Relaxed structures: YSc3O6

In YSc3O6, a fraction x of the Sc atoms was replaced by Lu. Every composition used one cell of 10 atoms with 3 of these sites, and the atoms and the lattice relaxed.

YSc3O6 (R3), relaxed in PBEsol (VASP):
{"group": "R3", "cell": {"a": 5.48, "c": 14.444}, "sites": [["O", "9b", 0.017, 0.7075, 0.5916], ["O", "9b", 0.0699, 0.3568, 0.0718], ["Sc", "3a", 0, 0, 0.2976], ["Sc", "3a", 0, 0, 0.5013], ["Sc", "3a", 0, 0, 0.9962], ["Y", "3a", 0, 0, 0.7147]]}

YLu3O6 (R3), relaxed in PBEsol (VASP):
{"group": "R3", "cell": {"a": 5.708, "c": 15.328}, "sites": [["Lu", "3a", 0, 0, 0.2976], ["Lu", "3a", 0, 0, 0.5006], ["Lu", "3a", 0, 0, 0.9985], ["O", "9b", 0.0184, 0.7139, 0.5948], ["O", "9b", 0.0553, 0.3621, 0.0709], ["Y", "3a", 0, 0, 0.7061]]}
